Relaxed structures: BaSrSnO4

In BaSrSnO4, every Sr atom was replaced by Ca or Pb. Each began in the structure of BaSrSnO4, and the atoms and the lattice relaxed within its symmetry.

BaSrSnO4 (Cmc21), relaxed in HSE06 (VASP):
{"group": "Cmc2_1", "cell": {"a": 5.804, "b": 12.92, "c": 5.835}, "sites": [["Ba", "4a", 0, 0.3988, 0.5034], ["O", "4a", 0, 0.088, 0.0343], ["O", "4a", 0, 0.4059, 0.9805], ["O", "8b", 0.247, 0.2412, 0.7471], ["Sn", "4a", 0, 0.248, 0.9998], ["Sr", "4a", 0, 0.1062, 0.4879]]}

BaSrSnO4 (Cmc21), relaxed in GAM (VASP):
{"group": "Cmc2_1", "cell": {"a": 5.916, "b": 13.079, "c": 5.958}, "sites": [["Ba", "4a", 0, 0.3994, 0.5046], ["O", "4a", 0, 0.0876, 0.046], ["O", "4a", 0, 0.406, 0.9717], ["O", "8b", 0.2455, 0.2367, 0.7453], ["Sn", "4a", 0, 0.248, 0.9996], ["Sr", "4a", 0, 0.1051, 0.4874]]}

BaCaSnO4 (Cmc21), unstable to distortion according to a learned potential, relaxed in PBEsol (VASP):
{"group": "Cmc2_1", "cell": {"a": 5.786, "b": 12.517, "c": 5.804}, "sites": [["Ba", "4a", 0, 0.3989, 0.5057], ["Ca", "4a", 0, 0.1001, 0.4923], ["O", "4a", 0, 0.0832, 0.0857], ["O", "4a", 0, 0.4075, 0.9541], ["O", "8b", 0.2336, 0.2233, 0.7313], ["Sn", "4a", 0, 0.2468, 0.9997]]}

BaCaSnO4 (Cmc21), unstable to distortion according to a learned potential, relaxed in r2SCAN (VASP):
{"group": "Cmc2_1", "cell": {"a": 5.785, "b": 12.643, "c": 5.81}, "sites": [["Ba", "4a", 0, 0.4002, 0.504], ["Ca", "4a", 0, 0.1023, 0.4896], ["O", "4a", 0, 0.0836, 0.0784], ["O", "4a", 0, 0.4059, 0.9597], ["O", "8b", 0.2361, 0.2274, 0.7343], ["Sn", "4a", 0, 0.2465, 0.9995]]}

BaCaSnO4 (Cmc21), unstable to distortion according to a learned potential, relaxed in GAM (VASP):
{"group": "Cmc2_1", "cell": {"a": 5.913, "b": 12.734, "c": 5.905}, "sites": [["Ba", "4a", 0, 0.4, 0.4953], ["Ca", "4a", 0, 0.0989, 0.5048], ["O", "4a", 0, 0.0848, 0.9093], ["O", "4a", 0, 0.4063, 0.0501], ["O", "8b", 0.233, 0.221, 0.2697], ["Sn", "4a", 0, 0.2473, 0.0011]]}

BaPbSnO4 (Cmc21), unstable to distortion according to a learned potential, relaxed in PBEsol (VASP):
{"group": "Cmc2_1", "cell": {"a": 5.807, "b": 13.032, "c": 5.873}, "sites": [["Ba", "4a", 0, 0.3978, 0.5023], ["O", "4a", 0, 0.091, 0.0466], ["O", "4a", 0, 0.4082, 0.9812], ["O", "8b", 0.2426, 0.253, 0.2604], ["Pb", "4a", 0, 0.1029, 0.4499], ["Sn", "4a", 0, 0.2514, 0.9991]]}

BaPbSnO4 (Cmc21), unstable to distortion according to a learned potential, relaxed in r2SCAN (VASP):
{"group": "Cmc2_1", "cell": {"a": 5.818, "b": 13.243, "c": 5.873}, "sites": [["Ba", "4a", 0, 0.3991, 0.4984], ["O", "4a", 0, 0.0943, 0.0446], ["O", "4a", 0, 0.4062, 0.987], ["O", "8b", 0.2413, 0.2507, 0.2631], ["Pb", "4a", 0, 0.1047, 0.4444], ["Sn", "4a", 0, 0.2517, 0.9995]]}

BaPbSnO4 (Cmc21), unstable to distortion according to a learned potential, relaxed in GAM (VASP):
{"group": "Cmc2_1", "cell": {"a": 5.946, "b": 13.457, "c": 6.006}, "sites": [["Ba", "4a", 0, 0.3992, 0.4968], ["O", "4a", 0, 0.0963, 0.0431], ["O", "4a", 0, 0.4061, 0.9889], ["O", "8b", 0.2387, 0.25, 0.2678], ["Pb", "4a", 0, 0.1059, 0.4364], ["Sn", "4a", 0, 0.2525, 0.9991]]}

BaCaSnO4 (Cmc21), held on the lattice of BaSrSnO4, relaxed in HSE06 (VASP):
{"group": "Cmc2_1", "cell": {"a": 5.804, "b": 12.919, "c": 5.833}, "sites": [["Ba", "4a", 0, 0.4004, 0.5046], ["Ca", "4a", 0, 0.104, 0.4885], ["O", "4a", 0, 0.0879, 0.0812], ["O", "4a", 0, 0.4046, 0.9572], ["O", "8b", 0.2365, 0.2264, 0.7347], ["Sn", "4a", 0, 0.2477, 0.9991]]}

BaCaSnO4 (Cmc21), held on the lattice of BaSrSnO4, relaxed in PBEsol (VASP):
{"group": "Cmc2_1", "cell": {"a": 5.803, "b": 12.83, "c": 5.85}, "sites": [["Ba", "4a", 0, 0.3995, 0.5056], ["Ca", "4a", 0, 0.1009, 0.4924], ["O", "4a", 0, 0.0862, 0.0865], ["O", "4a", 0, 0.4063, 0.9535], ["O", "8b", 0.2337, 0.2229, 0.7313], ["Sn", "4a", 0, 0.2477, 0.9993]]}

BaCaSnO4 (Cmc21), held on the lattice of BaSrSnO4, relaxed in r2SCAN (VASP):
{"group": "Cmc2_1", "cell": {"a": 5.814, "b": 12.98, "c": 5.834}, "sites": [["Ba", "4a", 0, 0.4006, 0.5034], ["Ca", "4a", 0, 0.1035, 0.4899], ["O", "4a", 0, 0.087, 0.0791], ["O", "4a", 0, 0.4047, 0.96], ["O", "8b", 0.236, 0.2271, 0.7342], ["Sn", "4a", 0, 0.2476, 0.9993]]}

BaCaSnO4 (Cmc21), held on the lattice of BaSrSnO4, relaxed in GAM (VASP):
{"group": "Cmc2_1", "cell": {"a": 5.916, "b": 13.079, "c": 5.958}, "sites": [["Ba", "4a", 0, 0.4009, 0.5046], ["Ca", "4a", 0, 0.1005, 0.4945], ["O", "4a", 0, 0.0879, 0.0918], ["O", "4a", 0, 0.4049, 0.9491], ["O", "8b", 0.2334, 0.2206, 0.7307], ["Sn", "4a", 0, 0.2482, 0.9986]]}
